Crystal record: La3ScO (Pm-3m)

La3ScO was derived from La3InO (Pm-3m) by replacing In by Sc.

r2SCAN: meta-GGA DFT (our DFT code), gave the structure
HSE06: hybrid DFT (our DFT code), relaxed for itself

Computing times, on virtual CPUs of a shared AMD EPYC server
Method | k-points | One run
r2SCAN (our DFT code) | 7×7×7 | 20 s on 1 CPU
r2SCAN+SOC (our DFT code) | 7×7×7 | 32 s on 1 CPU
mBEEF (VASP) | 7×7×7 | not given
HSE06 (our DFT code) | 6×6×6 | 46 s on 2 CPUs
sX-LDA (VASP) | 6×6×6 | not given
One run is the wall time to compute the 5-atom cell from scratch, at fixed geometry with those k-points, plus any analysis of its bands, orbitals and charges, which differs between methods. sX-LDA (VASP) takes its exact exchange from every second k-point along each axis.

The plasma energy is the unscreened one, from the bands' slopes on the Fermi surface, which was sampled on a fine grid of its own, and not on the k-mesh. It is not the plasmon's energy, which is shifted by transitions between bands. Among metals that have been measured, Drude fits to optical data mostly come within 10% of such values for simple and noble metals. They are up to about 40% lower for transition metals and their compounds, and lower still for strongly correlated ones. The resistivity is only the part that phonons cause in a perfect, ordered crystal, by the Boltzmann equation with harmonic phonons and no thermal expansion. In tests, half of 74 compounds measured 1.1 to 2 times r2SCAN's value, or 1.2 to 2.1 times PBEsol's, in part from their defects. A quarter measured more, carbides often several times as much, and a few about a third less than was computed. Oxides are less sure: in IrO₂, both functionals give only about a quarter of a clean crystal's value. HSE06 tends to make a metal's bands too wide and its moments too large, so a GGA is often nearer to measurement.

data_La3ScO
_symmetry_space_group_name_H-M 'Pm-3m'
_symmetry_Int_Tables_number 221
_cell_length_a 5.127
_cell_length_b 5.127
_cell_length_c 5.127
_cell_angle_alpha 90
_cell_angle_beta 90
_cell_angle_gamma 90
loop_
_atom_site_label
_atom_site_fract_x
_atom_site_fract_y
_atom_site_fract_z
O1 0.5 0.5 0.5
Sc1 0 0 0
La1 0 0.5 0.5

Formation energy (eV/atom): r2SCAN gives −1.235, HSE06 gives −1.155
Volume per atom (Å³): r2SCAN gives 26.95, HSE06 gives 26.99
Resistivity from phonons at 300 K (mean over directions), in μΩ cm: r2SCAN gives 30.3
Drude plasma energy (mean over directions), in eV: r2SCAN gives 4.25

It has no band gap in r2SCAN, and the states at the Fermi level are mainly La d and Sc d. It has none in HSE06 or sX-LDA either.

At 0 K, r2SCAN finds no imaginary vibration in a supercell of 40 atoms.